Relaxed structures: Ti

In pure Ti, one Ti atom in 36 was replaced by Cr, Ru or Sb. All runs used one cell of 36 atoms, in which the atoms and the lattice relaxed.

Cr substituting for Ti in Ti (P63/mmc), 1 in 36, spin-polarized, relaxed in PBEsol:
{"group": "P-6m2", "cell": {"a": 8.683, "c": 9.155}, "sites": [["Cr", "1a", 0, 0, 0], ["Ti", "1b", 0, 0, 0.5], ["Ti", "1c", "1/3", "2/3", 0], ["Ti", "1d", "1/3", "2/3", 0.5], ["Ti", "1e", "2/3", "1/3", 0], ["Ti", "1f", "2/3", "1/3", 0.5], ["Ti", "6l", 0.3328, 0.0037, 0], ["Ti", "6m", 0.0014, 0.3336, 0.5], ["Ti", "6n", 0.109, 0.2181, 0.2468], ["Ti", "6n", 0.1115, 0.5557, 0.2484], ["Ti", "6n", 0.4459, 0.223, 0.251]]}

Cr substituting for Ti in Ti (P63/mmc), 1 in 36, spin-polarized, relaxed in r2SCAN:
{"group": "P-6m2", "cell": {"a": 8.791, "c": 9.281}, "sites": [["Cr", "1a", 0, 0, 0], ["Ti", "1b", 0, 0, 0.5], ["Ti", "1c", "1/3", "2/3", 0], ["Ti", "1d", "1/3", "2/3", 0.5], ["Ti", "1e", "2/3", "1/3", 0], ["Ti", "1f", "2/3", "1/3", 0.5], ["Ti", "6l", 0.3346, 0.0035, 0], ["Ti", "6m", 0.0008, 0.3336, 0.5], ["Ti", "6n", 0.1102, 0.2204, 0.2487], ["Ti", "6n", 0.1114, 0.5557, 0.249], ["Ti", "6n", 0.446, 0.223, 0.2515]]}

Ru substituting for Ti in Ti (P63/mmc), 1 in 36, relaxed in PBEsol:
{"group": "P-6m2", "cell": {"a": 8.675, "c": 9.157}, "sites": [["Ru", "1a", 0, 0, 0], ["Ti", "1b", 0, 0, 0.5], ["Ti", "1c", "1/3", "2/3", 0], ["Ti", "1d", "1/3", "2/3", 0.5], ["Ti", "1e", "2/3", "1/3", 0], ["Ti", "1f", "2/3", "1/3", 0.5], ["Ti", "6l", 0.3346, 0.006, 0], ["Ti", "6m", 0.002, 0.3342, 0.5], ["Ti", "6n", 0.1087, 0.2173, 0.2467], ["Ti", "6n", 0.112, 0.556, 0.2477], ["Ti", "6n", 0.4466, 0.2233, 0.2517]]}

Ru substituting for Ti in Ti (P63/mmc), 1 in 36, relaxed in r2SCAN:
{"group": "P-6m2", "cell": {"a": 8.777, "c": 9.251}, "sites": [["Ru", "1a", 0, 0, 0], ["Ti", "1b", 0, 0, 0.5], ["Ti", "1c", "1/3", "2/3", 0], ["Ti", "1d", "1/3", "2/3", 0.5], ["Ti", "1e", "2/3", "1/3", 0], ["Ti", "1f", "2/3", "1/3", 0.5], ["Ti", "6l", 0.3356, 0.0066, 0], ["Ti", "6m", 0.0021, 0.3344, 0.5], ["Ti", "6n", 0.1083, 0.2165, 0.2458], ["Ti", "6n", 0.1122, 0.5561, 0.2476], ["Ti", "6n", 0.4472, 0.2236, 0.252]]}

Sb substituting for Ti in Ti (P63/mmc), 1 in 36, relaxed in PBEsol:
{"group": "P-6m2", "cell": {"a": 8.705, "c": 9.219}, "sites": [["Sb", "1a", 0, 0, 0], ["Ti", "1b", 0, 0, 0.5], ["Ti", "1c", "1/3", "2/3", 0], ["Ti", "1d", "1/3", "2/3", 0.5], ["Ti", "1e", "2/3", "1/3", 0], ["Ti", "1f", "2/3", "1/3", 0.5], ["Ti", "6l", 0.3348, 0.0021, 0], ["Ti", "6m", 0.0006, 0.3338, 0.5], ["Ti", "6n", 0.1099, 0.5549, 0.25], ["Ti", "6n", 0.1114, 0.2228, 0.2533], ["Ti", "6n", 0.4489, 0.2244, 0.253]]}

Sb substituting for Ti in Ti (P63/mmc), 1 in 36, relaxed in r2SCAN:
{"group": "P-6m2", "cell": {"a": 8.809, "c": 9.31}, "sites": [["Sb", "1a", 0, 0, 0], ["Ti", "1b", 0, 0, 0.5], ["Ti", "1c", "1/3", "2/3", 0], ["Ti", "1d", "1/3", "2/3", 0.5], ["Ti", "1e", "2/3", "1/3", 0], ["Ti", "1f", "2/3", "1/3", 0.5], ["Ti", "6l", 0.3349, 0.0025, 0], ["Ti", "6m", 0.0008, 0.3338, 0.5], ["Ti", "6n", 0.11, 0.555, 0.25], ["Ti", "6n", 0.1113, 0.2227, 0.2529], ["Ti", "6n", 0.4491, 0.2246, 0.2527]]}
